Triclinic LuMo2FeO8 from first principles

The starting structure is that of LuCuW2O8 (P2/c), with Cu replaced by Fe, and W replaced by Mo. With the Lu_3 pseudopotential, Lu's bonds to O and F come out up to about 1% shorter than in all-electron runs with the same functional, and volumes up to 4% smaller.

Method
VASP relaxed the atoms and the lattice in PBE+U, with PBE PAW potentials (O, Fe_pv, Mo_pv, Lu_3), a 520 eV cutoff, Gaussian smearing of 0.05 eV, U = 5.3 eV on Fe d, U = 4.38 eV on Mo d and 5×4×2 k-points along the computed cell's own vectors. r2SCAN was run once at that geometry, with no U, from the same starting spins. The spins are collinear and spin–orbit coupling is left out, so no moment has an orbital part. An atom's moment is the part within a sphere round it, so the atoms' moments needn't add up to the cell's. In a test, such moments on V to Ni lay typically 0.2 to 0.4 μB from measured ordered moments. In a test, a search of spin orders like the one below ended with antiparallel spins for three in four known antiferromagnets, and with parallel ones for seven in eight ferromagnets.

Computing times, on virtual CPUs of a shared server
Method | k-points | Work | Runs | Total CPU time
PBE+U (VASP) | 5×4×2 | 1 cell of 24 atoms, relaxed | 27 | 36 h
r2SCAN (VASP) | 5×4×2 | 1 cell of 24 atoms, fixed geometry | 1 | 5.1 h
A total includes any relaxation, mostly from another method's geometry, and further runs for band edges, spin states, other properties or references, whose cells and meshes can differ.

The PBE+U formation energy is against the pure elements, each relaxed by the same method but with no U on Fe or Mo. It includes the fitted corrections of Wang et al. (2021) that the Materials Project uses: −0.687 eV for each O, −2.256 eV for each Fe and −3.202 eV for each Mo. In a test on known compounds, such values lay typically 0.05 eV per atom from measured enthalpies, and over 0.18 in one case of ten. It doesn't show whether the crystal is stable against other compounds.

Results
Property | Method and value
Net spin moment of the 24-atom cell | PBE+U gives 10.00 μB, r2SCAN gives 8.80 μB
Formation energy | PBE+U gives −2.408 eV/atom
Volume | PBE+U gives 12.19 Å³ per atom

In PBE+U the state given has parallel spins, and a gap at the computed k-points. Its spins started with sizes of 5 μB on Fe and 1 μB on Mo. The crystal was first relaxed from a start with parallel spins, and two other patterns of signs were then tried at that geometry. The first state was taken further. The nearest other had antiparallel spins that don't cancel, with a net moment of 6.00 μB for this cell, and lay 2 meV per atom of Fe or Mo above it. So small a difference leaves the true order open. While the symmetry was kept, the lowest of these states had partly filled d levels and no gap. So it was relaxed again with no symmetry, which lets the d orbitals fill otherwise. That lowered it by 14 meV per atom, and gave the structure and values here. The orders weren't compared again. Any distortions of under 0.02 Å were then averaged out. The crystal started in the space group P2/c and ended in P1. That change may belong to this one state at 0 K, and need not be seen in a sample. r2SCAN reached another spin state than PBE+U did.

Structure
The crystal is triclinic, P1 (No. 1), with a = 5.142 Å, b = 5.789 Å, c = 9.842 Å, α = 91.0°, β = 93.3°, γ = 90.2°. These and the sites are of the conventional cell, and the computed one has 24 atoms.

Element | Site | Position | Spin moment in PBE+U (μB) | Spin moment in r2SCAN (μB)
O | 1a | 0.8995, 0.6240, 0.6276 | 0.00 | 0.02
O | 1a | 0.6160, 0.6243, 0.8605 | −0.01 | 0.02
O | 1a | 0.0881, 0.3743, 0.3729 | 0.00 | 0.02
O | 1a | 0.3891, 0.3793, 0.1415 | 0.04 | 0.06
O | 1a | 0.9595, 0.0802, 0.1178 | 0.00 | 0.02
O | 1a | 0.5357, 0.1114, 0.3935 | 0.00 | 0.03
O | 1a | 0.0644, 0.8973, 0.8886 | 0.03 | 0.06
O | 1a | 0.4640, 0.9024, 0.6141 | 0.00 | 0.03
O | 1a | 0.3868, 0.3746, 0.6212 | 0.00 | 0.02
O | 1a | 0.1196, 0.3772, 0.8734 | −0.02 | 0.04
O | 1a | 0.6002, 0.6426, 0.3831 | 0.00 | 0.02
O | 1a | 0.8855, 0.6097, 0.1238 | 0.04 | 0.08
O | 1a | 0.9432, 0.1107, 0.6009 | 0.00 | 0.01
O | 1a | 0.0581, 0.8912, 0.4036 | 0.00 | 0.01
O | 1a | 0.5753, 0.1152, 0.9034 | 0.01 | 0.00
O | 1a | 0.4485, 0.8998, 0.1064 | 0.00 | 0.01
Fe | 1a | 0.7461, 0.3167, 0.2280 | 3.75 | 3.66
Fe | 1a | 0.2501, 0.6852, 0.7596 | 3.74 | 3.64
Mo | 1a | 0.7496, 0.8247, 0.5130 | 0.06 | −0.06
Mo | 1a | 0.2465, 0.1811, 0.4880 | 0.05 | −0.11
Mo | 1a | 0.7418, 0.8284, 0.9944 | 1.01 | 0.74
Mo | 1a | 0.2391, 0.1688, 0.0012 | 1.04 | 0.24
Lu | 1a | 0.2372, 0.6904, 0.2376 | 0.02 | 0.01
Lu | 1a | 0.7496, 0.3077, 0.7546 | 0.01 | 0.00